Relaxed structures: AuAg5

In AuAg5, one Ag atom in 30 (next to 9 Ag and 3 Au) was replaced by Zn or Pd. All runs used one cell of 36 atoms, in which the atoms and the lattice relaxed.

AuAg5 (P-62m), relaxed in HSE06:
{"group": "P-62m", "cell": {"a": 5.042, "c": 4.821}, "sites": [["Ag", "2c", "1/3", "2/3", 0], ["Ag", "3g", 0, 0.6684, 0.5], ["Au", "1a", 0, 0, 0]]}

Zn substituting for Ag (next to 9 Ag and 3 Au) in AuAg5 (P-62m), 1 in 30, relaxed in r2SCAN:
{"group": "P-6", "cell": {"a": 8.666, "c": 9.557}, "sites": [["Ag", "1a", 0, 0, 0], ["Ag", "1b", 0, 0, 0.5], ["Ag", "1c", "1/3", "2/3", 0], ["Ag", "1d", "1/3", "2/3", 0.5], ["Ag", "1f", "2/3", "1/3", 0.5], ["Ag", "3j", 0.0025, 0.6689, 0], ["Ag", "3k", 0.333, 0.333, 0.5], ["Ag", "6l", 0.1097, 0.2225, 0.2494], ["Ag", "6l", 0.1113, 0.5551, 0.2505], ["Ag", "6l", 0.4459, 0.2239, 0.2482], ["Au", "3j", 0.3427, 0.009, 0], ["Au", "3k", 0.3337, 0.0008, 0.5], ["Zn", "1e", "2/3", "1/3", 0]]}

Zn substituting for Ag (next to 9 Ag and 3 Au) in AuAg5 (P-62m), 1 in 30, relaxed in PBEsol:
{"group": "P-6", "cell": {"a": 8.56, "c": 9.442}, "sites": [["Ag", "1a", 0, 0, 0], ["Ag", "1b", 0, 0, 0.5], ["Ag", "1c", "1/3", "2/3", 0], ["Ag", "1d", "1/3", "2/3", 0.5], ["Ag", "1f", "2/3", "1/3", 0.5], ["Ag", "3j", 0.0012, 0.6675, 0], ["Ag", "3k", 0.3331, 0.333, 0.5], ["Ag", "6l", 0.11, 0.2225, 0.2495], ["Ag", "6l", 0.1111, 0.5551, 0.2505], ["Ag", "6l", 0.4457, 0.2235, 0.2483], ["Au", "3j", 0.3406, 0.0069, 0], ["Au", "3k", 0.3337, 0.0007, 0.5], ["Zn", "1e", "2/3", "1/3", 0]]}

Zn substituting for Ag (next to 9 Ag and 3 Au) in AuAg5 (P-62m), 1 in 30, relaxed in HSE06:
{"group": "P-6", "cell": {"a": 8.729, "c": 9.611}, "sites": [["Ag", "1a", 0, 0, 0], ["Ag", "1b", 0, 0, 0.5], ["Ag", "1c", "1/3", "2/3", 0], ["Ag", "1d", "1/3", "2/3", 0.5], ["Ag", "1f", "2/3", "1/3", 0.5], ["Ag", "3j", 0.002, 0.6683, 0], ["Ag", "3k", 0.0001, 0.667, 0.5], ["Ag", "6l", 0.1094, 0.2228, 0.2494], ["Ag", "6l", 0.1109, 0.5543, 0.2505], ["Ag", "6l", 0.4453, 0.223, 0.2484], ["Au", "3j", 0.3419, 0.0083, 0], ["Au", "3k", 0.3337, 0.0008, 0.5], ["Zn", "1e", "2/3", "1/3", 0]]}

Pd substituting for Ag (next to 9 Ag and 3 Au) in AuAg5 (P-62m), 1 in 30, relaxed in r2SCAN:
{"group": "P-6", "cell": {"a": 8.66, "c": 9.562}, "sites": [["Ag", "1a", 0, 0, 0], ["Ag", "1b", 0, 0, 0.5], ["Ag", "1c", "1/3", "2/3", 0], ["Ag", "1d", "1/3", "2/3", 0.5], ["Ag", "1f", "2/3", "1/3", 0.5], ["Ag", "3j", 0.3342, 0.3335, 0], ["Ag", "3k", 0.3334, 0.3329, 0.5], ["Ag", "6l", 0.1108, 0.2225, 0.2496], ["Ag", "6l", 0.1112, 0.5553, 0.2501], ["Ag", "6l", 0.4459, 0.2228, 0.2482], ["Au", "3j", 0.3355, 0.0019, 0], ["Au", "3k", 0.3336, 0.0007, 0.5], ["Pd", "1e", "2/3", "1/3", 0]]}

Pd substituting for Ag (next to 9 Ag and 3 Au) in AuAg5 (P-62m), 1 in 30, relaxed in PBEsol:
{"group": "P-6", "cell": {"a": 8.559, "c": 9.44}, "sites": [["Ag", "1a", 0, 0, 0], ["Ag", "1b", 0, 0, 0.5], ["Ag", "1c", "1/3", "2/3", 0], ["Ag", "1d", "1/3", "2/3", 0.5], ["Ag", "1f", "2/3", "1/3", 0.5], ["Ag", "3j", 0.3342, 0.3335, 0], ["Ag", "3k", 0.3335, 0.3331, 0.5], ["Ag", "6l", 0.1109, 0.2225, 0.2496], ["Ag", "6l", 0.1111, 0.5552, 0.25], ["Ag", "6l", 0.4457, 0.2225, 0.2485], ["Au", "3j", 0.3353, 0.0019, 0], ["Au", "3k", 0.3332, 0.0006, 0.5], ["Pd", "1e", "2/3", "1/3", 0]]}

Pd substituting for Ag (next to 9 Ag and 3 Au) in AuAg5 (P-62m), 1 in 30, relaxed in HSE06:
{"group": "P-6", "cell": {"a": 8.713, "c": 9.629}, "sites": [["Ag", "1a", 0, 0, 0], ["Ag", "1b", 0, 0, 0.5], ["Ag", "1c", "1/3", "2/3", 0], ["Ag", "1d", "1/3", "2/3", 0.5], ["Ag", "1f", "2/3", "1/3", 0.5], ["Ag", "3j", 0.3346, 0.3335, 0], ["Ag", "3k", 0.3334, 0.3329, 0.5], ["Ag", "6l", 0.1105, 0.2228, 0.2495], ["Ag", "6l", 0.1109, 0.5548, 0.25], ["Ag", "6l", 0.4457, 0.2223, 0.2479], ["Au", "3j", 0.3356, 0.002, 0], ["Au", "3k", 0.3336, 0.0008, 0.5], ["Pd", "1e", "2/3", "1/3", 0]]}
